Sc2Ru3Co3C2 (P-4m2)

Sc2Ru3Co3C2 was modelled from Sc2Ru3Ni3C2 (P-4m2; itself made from ScCo3C by substitution) by replacing Ni by Co.

The geometry is from PBE (VASP, 520 eV cutoff) under symmetry constraints. Values from the machine-learned potential PET-OMat-S and r2SCAN (our DFT code) follow a separate relaxation.

Computing times, on virtual CPUs of a shared Intel Xeon (Granite Rapids) server
Method | k-points | One run
PBE (VASP) | 8×8×4 | not given
r2SCAN (our DFT code) | 8×8×4 | 2.5 min on 1 CPU
PET-OMat-S | n/a | under 1 s on 1 CPU
One run is the wall time to compute the 10-atom cell from scratch, at fixed geometry with those k-points, plus any analysis of its bands, orbitals and charges, which differs between methods.

The density of states is a broadened average over interpolated bands, and can be 20% or more from the value at the Fermi level itself. The properties listed below are for a state with no moment on Co. The formation energy's elemental references include diamond-cubic C.

The crystal is tetragonal (P-4m2). Its primitive cell in POSCAR format:
Sc2Ru3Co3C2
1.0
-3.9568 0 0
0 -3.9568 0
0 0 7.9035
C Sc Co Ru
2 2 3 3
Direct
0.5 0.5 0.2399
0.5 0.5 0.7601
0 0 0
0 0 0.5
0.5 0.5 0
0 0.5 0.2429
0.5 0 0.7571
0.5 0 0.2455
0.5 0.5 0.5
0 0.5 0.7545

Property | PBE | PET-OMat-S | r2SCAN
Formation energy (eV/atom) | −0.298 | −0.291 | −0.251
Volume per atom (Å³) | 12.37 | 12.40 | 12.14
Bulk modulus (GPa) | n/a | 210 | n/a
Density of states at E_F (states/eV per atom) | 0.57 | n/a | 0.50
Highest phonon at Γ (cm⁻¹) | n/a | 690 | n/a

It has no band gap in PBE, and the states at the Fermi level are mainly Co d and Ru d.

At 0 K, PBE in our DFT code finds no imaginary vibration at the zone centre.